Relaxed structures: Cu2ZnSiSe4

In Cu2ZnSiSe4, one Cu atom in 8 was replaced by Ge, As or Sb. All runs used one cell of 32 atoms, in which the atoms and the lattice relaxed.

Ge substituting for Cu in Cu2ZnSiSe4 (Pmn21), 1 in 8, spin-polarized, relaxed in r2SCAN (doubtful: the cells may differ in a second way, such as a distortion that only some of them made, so their differences needn't come from the stated change):
32
Lattice="0.0107 6.8724 -6.5065 -0.0102 -6.9208 -6.5575 -7.6717 -0.0371 -6.5299" pbc="T T T"
Cu -5.692 1.121 -16.207
Zn -7.614 -2.507 -16.056
Se -5.625 -1.193 -15.455
Se -7.66 2.123 -15.273
Cu -1.416 -1.033 -13.169
Cu -5.715 -1.32 -13.048
Zn -3.839 2.451 -13.013
Se -5.769 1.003 -12.25
Se -3.662 -2.198 -12.179
Se -1.842 1.152 -12.173
Se -5.785 -5.563 -12.094
Si -3.739 -2.368 -9.879
Cu -1.915 1.145 -9.772
Cu -5.706 1.161 -9.845
Si -3.786 4.545 -9.751
Se -5.657 -1.224 -9.303
Se -3.768 -4.503 -9
Se -1.987 -1.163 -8.961
Se -3.826 2.369 -8.945
Se -1.905 5.707 -8.945
Se -7.637 2.116 -8.732
Ge -6.502 -0.942 -6.805
Cu -2.106 -1.313 -6.561
Si -0.008 -4.57 -6.453
Zn -3.723 2.452 -6.486
Si -0.015 2.091 -6.421
Se -0.075 -2.387 -5.784
Se -1.885 0.961 -5.691
Se -4.088 -2.183 -5.552
Se -0.187 4.12 -5.417
Zn -0.041 -2.493 -3.312
Cu -1.891 1.116 -3.28

Ge substituting for Cu in Cu2ZnSiSe4 (Pmn21), 1 in 8, spin-polarized, relaxed in PBEsol (doubtful: the cells may differ in a second way, such as a distortion that only some of them made, so their differences needn't come from the stated change):
32
Lattice="0.029 6.7843 -6.4491 0.0002 -6.8532 -6.5218 -7.6288 -0.0516 -6.4666" pbc="T T T"
Cu -5.622 1.094 -16.065
Zn -7.531 -2.497 -15.911
Se -5.565 -1.185 -15.316
Se -7.591 2.053 -15.171
Cu -1.535 -1.1 -13.02
Si -7.62 -4.589 -12.884
Cu -5.693 -1.319 -12.934
Zn -3.79 2.416 -12.916
Se -3.638 -2.184 -12.122
Se -5.7 0.965 -12.132
Se -1.817 1.101 -12.077
Se -5.715 -5.53 -11.982
Si -3.675 -2.369 -9.807
Cu -5.651 1.115 -9.75
Cu -1.882 1.122 -9.702
Si -3.737 4.492 -9.679
Se -5.6 -1.234 -9.216
Se -3.71 -4.512 -8.935
Se -1.933 -1.148 -8.886
Se -3.782 2.299 -8.883
Se -1.841 5.645 -8.848
Se -7.57 2.052 -8.675
Ge -6.493 -0.927 -6.75
Cu -2.109 -1.32 -6.514
Si 0.005 2.058 -6.377
Zn -3.682 2.398 -6.443
Se -0.078 -2.344 -5.752
Se -4.116 -2.125 -5.559
Se -1.864 0.922 -5.633
Se -0.192 4.097 -5.363
Zn -0.02 -2.466 -3.294
Cu -1.85 1.099 -3.254

As substituting for Cu in Cu2ZnSiSe4 (Pmn21), 1 in 8, relaxed in r2SCAN (doubtful: the cells may differ in a second way, such as a distortion that only some of them made, so their differences needn't come from the stated change):
32
Lattice="-0.0355 6.9532 -6.5607 -0.0351 -6.8518 -6.4544 -7.7853 0.051 -6.5503" pbc="T T T"
Cu -5.87 1.255 -16.252
Zn -7.817 -2.303 -16.075
Se -5.793 -1.037 -15.413
Se -7.831 2.309 -15.305
Cu -5.839 -1.171 -13.002
Zn -3.943 2.504 -12.982
Se -5.939 1.165 -12.252
Se -1.925 1.254 -12.153
Se -5.929 -5.469 -12.104
Se -3.838 -2.079 -12.048
Se -3.969 4.689 -11.972
Cu -5.854 1.382 -9.861
Si -3.894 -2.244 -9.774
Cu -1.988 1.218 -9.742
Si -3.894 4.618 -9.723
Se -5.846 -1.02 -9.291
Se -2.063 5.853 -9.016
Se -3.932 -4.396 -8.921
Se -2.098 -1.071 -8.883
Se -3.913 2.457 -8.925
Cu -1.025 6.231 -6.914
As -6.46 -0.864 -6.849
Cu -2.057 -1.249 -6.486
Zn -3.784 2.525 -6.466
Si -0.07 -4.515 -6.393
Si -0.061 2.197 -6.424
Se -0.059 -2.343 -5.697
Se -1.929 1.042 -5.696
Se -0.334 4.239 -5.504
Cu -1.99 1.201 -3.294
Zn -0.137 -2.457 -3.23
Se -0.04 2.213 -2.25

As substituting for Cu in Cu2ZnSiSe4 (Pmn21), 1 in 8, relaxed in PBEsol (doubtful: the cells may differ in a second way, such as a distortion that only some of them made, so their differences needn't come from the stated change):
32
Lattice="-0.0422 6.8611 -6.5136 -0.0402 -6.777 -6.4249 -7.7481 0.0432 -6.519" pbc="T T T"
Cu -5.843 1.222 -16.147
Zn -7.775 -2.286 -15.978
Se -5.776 -1.029 -15.297
Se -7.798 2.245 -15.24
Cu -5.809 -1.18 -12.909
Zn -3.93 2.495 -12.915
Se -5.895 1.132 -12.177
Se -1.958 1.226 -12.055
Se -5.885 -5.435 -12.016
Se -3.787 -2.033 -12.023
Se -4.029 4.681 -11.92
Cu -5.829 1.35 -9.81
Si -3.871 -2.233 -9.74
Cu -1.987 1.193 -9.67
Si -3.878 4.553 -9.66
Se -5.831 -1.018 -9.272
Se -2.039 5.784 -8.95
Se -3.904 -4.388 -8.882
Se -3.903 2.383 -8.872
Se -2.083 -1.061 -8.818
As -6.443 -0.875 -6.823
Cu -1.056 6.167 -6.85
Si -0.071 -4.501 -6.363
Cu -2.068 -1.27 -6.446
Si -0.06 2.163 -6.384
Zn -3.767 2.488 -6.428
Se -0.066 -2.308 -5.684
Se -1.93 1.004 -5.658
Se -0.367 4.214 -5.459
Cu -1.972 1.181 -3.285
Zn -0.138 -2.441 -3.236
Se -0.039 2.161 -2.258

Sb substituting for Cu in Cu2ZnSiSe4 (Pmn21), 1 in 8, relaxed in r2SCAN (doubtful: the cells may differ in a second way, such as a distortion that only some of them made, so their differences needn't come from the stated change):
32
Lattice="-0.0596 6.9514 -6.5749 -0.0278 -6.9157 -6.5375 -7.793 0.0368 -6.6088" pbc="T T T"
Cu -5.883 1.213 -16.283
Zn -7.836 -2.384 -16.186
Se -5.807 -1.114 -15.534
Cu -5.827 -1.242 -13.111
Zn -3.967 2.469 -13.072
Se -5.962 1.119 -12.357
Se -3.78 -2.129 -12.219
Se -1.96 1.222 -12.219
Se -5.944 -5.403 -12.116
Se -3.964 4.631 -11.998
Si -3.878 -2.306 -9.936
Cu -5.873 1.338 -9.946
Cu -2.014 1.194 -9.802
Si -3.913 4.584 -9.749
Se -5.855 -1.118 -9.589
Se -3.902 -4.44 -9.012
Se -2.12 -1.115 -8.98
Se -3.946 2.412 -8.963
Se -2.075 5.812 -9.036
Se -0.074 2.225 -8.781
Sb -6.38 -0.865 -6.961
Cu -1.146 6.225 -6.891
Cu -2.088 -1.254 -6.573
Si -0.079 -4.552 -6.454
Zn -3.8 2.521 -6.508
Si -0.085 2.164 -6.444
Se -0.093 -2.364 -5.797
Se -1.96 1.018 -5.718
Se -0.319 4.203 -5.493
Zn -0.178 -2.519 -3.325
Cu -1.987 1.168 -3.3
Se -0.038 2.202 -2.236

Sb substituting for Cu in Cu2ZnSiSe4 (Pmn21), 1 in 8, relaxed in PBEsol (doubtful: the cells may differ in a second way, such as a distortion that only some of them made, so their differences needn't come from the stated change):
32
Lattice="-0.0651 6.8486 -6.5405 -0.0508 -6.8174 -6.5072 -7.7536 0.0245 -6.5934" pbc="T T T"
Cu -5.857 1.187 -16.219
Zn -7.797 -2.342 -16.077
Se -5.796 -1.084 -15.42
Se -7.83 2.203 -15.35
Cu -1.312 -0.776 -13.268
Cu -5.814 -1.229 -13.022
Zn -3.951 2.498 -13.032
Se -5.907 1.105 -12.306
Se -3.745 -2.079 -12.22
Se -5.905 -5.396 -12.062
Se -1.999 1.204 -12.141
Se -4.081 4.662 -11.971
Si -3.852 -2.281 -9.92
Cu -5.839 1.322 -9.917
Cu -2.007 1.188 -9.753
Si -3.888 4.525 -9.702
Se -5.843 -1.097 -9.633
Se -3.881 -4.413 -8.986
Se -2.044 5.744 -8.963
Se -2.115 -1.082 -8.922
Se -3.93 2.342 -8.928
Sb -6.406 -0.893 -7.005
Cu -2.122 -1.284 -6.541
Zn -3.775 2.46 -6.487
Si -0.082 -4.531 -6.43
Si -0.086 2.134 -6.412
Se -0.114 -2.327 -5.786
Se -1.952 0.969 -5.687
Se -0.35 4.166 -5.417
Zn -0.189 -2.491 -3.331
Cu -1.958 1.143 -3.301
Se -0.033 2.145 -2.249
